Relaxed structures: Hf2Zr2C3N

One point defect at a time was put into Hf2Zr2C3N: C vacancy (next to 3 Hf and 3 Zr); Zr vacancy. The perfect cell has 32 atoms. Its lattice was held, and the atoms relaxed.

A neutral C vacancy (next to 3 Hf and 3 Zr) in Hf2Zr2C3N (R-3m), 32-atom cell, relaxed in r2SCAN (VASP):
{"group": "R3m", "cell": {"a": 6.575, "c": 32.205}, "sites": [["C", "3a", 0, 0, 0.2528], ["C", "3a", 0, 0, 0.4992], ["C", "9b", 0.0003, 0.5002, 0.2533], ["C", "9b", 0.0014, 0.5007, 0.4997], ["C", "9b", 0.1668, 0.3336, 0.08], ["Hf", "3a", 0, 0, 0.3763], ["Hf", "3a", 0, 0, 0.6247], ["Hf", "9b", 0.1675, 0.3349, 0.9576], ["Hf", "9b", 0.1719, 0.3438, 0.7075], ["N", "3a", 0, 0, 0.0015], ["N", "9b", 0.168, 0.336, 0.3334], ["Zr", "3a", 0, 0, 0.1246], ["Zr", "3a", 0, 0, 0.8747], ["Zr", "9b", 0.0012, 0.5006, 0.8756], ["Zr", "9b", 0.0081, 0.504, 0.126]]}

A neutral C vacancy (next to 3 Hf and 3 Zr) in Hf2Zr2C3N (R-3m), 32-atom cell, relaxed in PBEsol (VASP):
{"group": "R3m", "cell": {"a": 6.53, "c": 31.955}, "sites": [["C", "3a", 0, 0, 0.2525], ["C", "3a", 0, 0, 0.4991], ["C", "9b", 0.0005, 0.5002, 0.2528], ["C", "9b", 0.0014, 0.5007, 0.4997], ["C", "9b", 0.1669, 0.3338, 0.0805], ["Hf", "3a", 0, 0, 0.376], ["Hf", "3a", 0, 0, 0.6249], ["Hf", "9b", 0.1674, 0.3348, 0.9579], ["Hf", "9b", 0.1716, 0.3432, 0.7072], ["N", "3a", 0, 0, 0.0014], ["N", "9b", 0.1678, 0.3356, 0.3335], ["Zr", "3a", 0, 0, 0.1245], ["Zr", "3a", 0, 0, 0.8748], ["Zr", "9b", 0.0012, 0.5006, 0.8757], ["Zr", "9b", 0.0078, 0.5039, 0.1259]]}

A neutral Zr vacancy in Hf2Zr2C3N (R-3m), 32-atom cell, relaxed in r2SCAN (VASP):
{"group": "R3m", "cell": {"a": 6.575, "c": 32.205}, "sites": [["C", "3a", 0, 0, 0.2524], ["C", "3a", 0, 0, 0.4992], ["C", "3a", 0, 0, 0.7479], ["C", "9b", 0.0003, 0.5002, 0.2534], ["C", "9b", 0.012, 0.506, 0.502], ["C", "9b", 0.1718, 0.3436, 0.0781], ["Hf", "3a", 0, 0, 0.3752], ["Hf", "3a", 0, 0, 0.6251], ["Hf", "9b", 0.167, 0.334, 0.9583], ["Hf", "9b", 0.1706, 0.3412, 0.7107], ["N", "3a", 0, 0, 0.0004], ["N", "9b", 0.1672, 0.3344, 0.3319], ["Zr", "3a", 0, 0, 0.8757], ["Zr", "9b", 0.0047, 0.5023, 0.8738], ["Zr", "9b", 0.1668, 0.3336, 0.4581]]}

A neutral Zr vacancy in Hf2Zr2C3N (R-3m), 32-atom cell, relaxed in PBEsol (VASP):
{"group": "R3m", "cell": {"a": 6.53, "c": 31.955}, "sites": [["C", "3a", 0, 0, 0.2522], ["C", "3a", 0, 0, 0.4994], ["C", "3a", 0, 0, 0.748], ["C", "9b", 0.0003, 0.5001, 0.2529], ["C", "9b", 0.0105, 0.5053, 0.5016], ["C", "9b", 0.1713, 0.3426, 0.0788], ["Hf", "3a", 0, 0, 0.375], ["Hf", "3a", 0, 0, 0.6252], ["Hf", "9b", 0.167, 0.334, 0.9584], ["Hf", "9b", 0.17, 0.3399, 0.7103], ["N", "3a", 0, 0, 0.0004], ["N", "9b", 0.1671, 0.3342, 0.3323], ["Zr", "3a", 0, 0, 0.8758], ["Zr", "9b", 0.0002, 0.5001, 0.1246], ["Zr", "9b", 0.0038, 0.5019, 0.8741]]}
